Relaxed structures: PbHfO3

In PbHfO3, one Pb atom in 6 was replaced by Al or Ag. All runs used one cell of 30 atoms, in which the atoms and the lattice relaxed.

PbHfO3 (R3c), relaxed in HSE06:
{"group": "R3c", "cell": {"a": 5.852, "c": 14.547}, "sites": [["Hf", "6a", 0, 0, 0.2695], ["O", "18b", 0.0159, 0.4859, 0.0347], ["Pb", "6a", 0, 0, 0.493]]}

Al substituting for Pb in PbHfO3 (R3c), 1 in 6, spin-polarized, relaxed in r2SCAN:
30
Lattice="-5.6989 0 0 -2.8494 -4.9354 0 0 0 14.4619" pbc="T T T"
O -6.742 -4.755 0.297
O -3.909 -3.461 0.297
O -6.446 -1.655 0.297
Hf -5.699 -3.29 1.381
Pb -2.849 -1.645 2.579
O -4.52 -4.334 2.834
O -7.192 -3.789 2.834
O -5.384 -1.747 2.834
Hf 0 0 3.834
Pb -5.699 -3.29 4.795
O -3.099 -3.373 5.27
O -1.228 -0.997 5.27
O -4.221 -0.565 5.27
Hf -2.849 -1.645 6.294
Pb 0 0 7.211
O -1.6 -2.638 7.71
O -4.334 -2.231 7.71
O -2.614 -0.067 7.71
Hf -5.699 -3.29 8.764
Pb -2.849 -1.645 9.641
O -6.946 -4.315 10.15
O -4.188 -3.858 10.15
O -5.963 -1.698 10.15
Hf 0 0 11.152
Pb -5.699 -3.29 12.228
O -2.509 -3.4 12.7
O -4.539 -1.063 12.7
O -1.5 -0.473 12.7
Hf -2.849 -1.645 13.799
Al 0 0 14.023

Al substituting for Pb in PbHfO3 (R3c), 1 in 6, spin-polarized, relaxed in PBEsol:
30
Lattice="-5.68 0 0 -2.84 -4.919 0 0 0 14.4057" pbc="T T T"
O -6.704 -4.758 0.293
O -3.887 -3.427 0.293
O -6.449 -1.653 0.293
Hf -5.68 -3.279 1.38
Pb -2.84 -1.64 2.604
O -4.505 -4.322 2.812
O -7.171 -3.775 2.812
O -5.364 -1.741 2.812
Hf 0 0 3.819
Pb -5.68 -3.279 4.795
O -3.111 -3.362 5.243
O -1.213 -1.013 5.243
O -4.196 -0.544 5.243
Hf -2.84 -1.64 6.269
Pb 0 0 7.203
O -1.605 -2.651 7.673
O -4.333 -2.203 7.673
O -2.582 -0.065 7.673
Hf -5.68 -3.279 8.728
Pb -2.84 -1.64 9.62
O -6.909 -4.323 10.107
O -4.162 -3.822 10.107
O -5.969 -1.694 10.107
Hf 0 0 11.11
Pb -5.68 -3.279 12.194
O -2.494 -3.386 12.644
O -4.526 -1.066 12.644
O -1.5 -0.466 12.644
Hf -2.84 -1.64 13.758
Al 0 0 13.964

Al substituting for Pb in PbHfO3 (R3c), 1 in 6, spin-polarized, relaxed in HSE06:
30
Lattice="-5.6976 0 0 -2.8488 -4.9343 0 0 0 14.4896" pbc="T T T"
O -6.735 -4.759 0.299
O -3.906 -3.453 0.299
O -6.452 -1.656 0.299
Hf -5.698 -3.29 1.38
Pb -2.849 -1.645 2.591
O -4.519 -4.329 2.843
O -7.188 -3.791 2.843
O -5.386 -1.749 2.843
Hf 0 0 3.846
Pb -5.698 -3.29 4.774
O -3.087 -3.374 5.283
O -1.232 -0.987 5.283
O -4.227 -0.574 5.283
Hf -2.849 -1.645 6.312
Pb 0 0 7.201
O -1.596 -2.627 7.731
O -4.326 -2.239 7.731
O -2.625 -0.069 7.731
Hf -5.698 -3.29 8.789
Pb -2.849 -1.645 9.632
O -6.947 -4.306 10.176
O -4.192 -3.863 10.176
O -5.954 -1.699 10.176
Hf 0 0 11.179
Pb -5.698 -3.29 12.236
O -2.51 -3.401 12.729
O -4.539 -1.06 12.729
O -1.497 -0.473 12.729
Hf -2.849 -1.645 13.825
Al 0 0 14.044

Ag substituting for Pb in PbHfO3 (R3c), 1 in 6, spin-polarized, relaxed in r2SCAN:
30
Lattice="-5.7795 0 0 -2.8898 -5.0052 0 0 0 14.3641" pbc="T T T"
Ag 0 0 0.26
O -4.047 -2.857 0.441
O -1.282 -2.076 0.441
O -3.341 -0.072 0.441
Hf -5.78 -3.337 1.406
Pb -2.89 -1.668 2.44
O -4.557 -4.393 2.834
O -7.305 -3.867 2.834
O -5.476 -1.75 2.834
Hf 0 0 3.829
Pb -5.78 -3.337 4.758
O -3.143 -3.401 5.227
O -1.263 -1.022 5.227
O -4.264 -0.583 5.227
Hf -2.89 -1.668 6.268
Pb 0 0 7.165
O -1.632 -2.709 7.643
O -4.42 -2.237 7.643
O -2.617 -0.059 7.643
Hf -5.78 -3.337 8.653
Pb -2.89 -1.668 9.648
O -7.014 -4.413 10.072
O -4.231 -3.868 10.072
O -6.094 -1.73 10.072
Hf 0 0 11.161
Pb -5.78 -3.337 11.927
O -2.348 -3.33 12.361
O -4.599 -1.307 12.361
O -1.722 -0.369 12.361
Hf -2.89 -1.668 13.534

Ag substituting for Pb in PbHfO3 (R3c), 1 in 6, spin-polarized, relaxed in PBEsol:
30
Lattice="-5.7594 0 0 -2.8797 -4.9878 0 0 0 14.2737" pbc="T T T"
Ag 0 0 0.246
O -4.015 -2.888 0.433
O -1.251 -2.033 0.433
O -3.373 -0.067 0.433
Hf -5.759 -3.325 1.399
Pb -2.88 -1.663 2.456
O -4.562 -4.404 2.816
O -7.292 -3.822 2.816
O -5.424 -1.749 2.816
Hf 0 0 3.801
Pb -5.759 -3.325 4.758
O -3.163 -3.387 5.184
O -1.244 -1.046 5.184
O -4.232 -0.555 5.184
Hf -2.88 -1.663 6.23
Pb 0 0 7.145
O -1.645 -2.731 7.587
O -4.423 -2.198 7.587
O -2.572 -0.059 7.587
Hf -5.759 -3.325 8.601
Pb -2.88 -1.663 9.621
O -6.983 -4.417 9.994
O -4.202 -3.839 9.994
O -6.093 -1.72 9.994
Hf 0 0 11.095
Pb -5.759 -3.325 11.875
O -2.354 -3.312 12.273
O -4.571 -1.293 12.273
O -1.714 -0.383 12.273
Hf -2.88 -1.663 13.455

Ag substituting for Pb in PbHfO3 (R3c), 1 in 6, spin-polarized, relaxed in HSE06:
30
Lattice="-5.7773 0 0 -2.8887 -5.0033 0 0 0 14.4276" pbc="T T T"
Ag 0 0 0.261
O -4.048 -2.834 0.456
O -1.299 -2.089 0.456
O -3.319 -0.081 0.456
Hf -5.777 -3.336 1.416
Pb -2.889 -1.668 2.406
O -4.546 -4.373 2.854
O -7.291 -3.884 2.854
O -5.495 -1.75 2.854
Hf 0 0 3.855
Pb -5.777 -3.336 4.745
O -3.124 -3.404 5.264
O -1.267 -1.003 5.264
O -4.275 -0.595 5.264
Hf -2.889 -1.668 6.3
Pb 0 0 7.161
O -1.626 -2.69 7.688
O -4.405 -2.251 7.688
O -2.635 -0.063 7.688
Hf -5.777 -3.336 8.693
Pb -2.889 -1.668 9.652
O -7.01 -4.401 10.13
O -4.238 -3.87 10.13
O -6.084 -1.735 10.13
Hf 0 0 11.214
Pb -5.777 -3.336 11.936
O -2.322 -3.329 12.419
O -4.611 -1.328 12.419
O -1.733 -0.346 12.419
Hf -2.889 -1.668 13.582
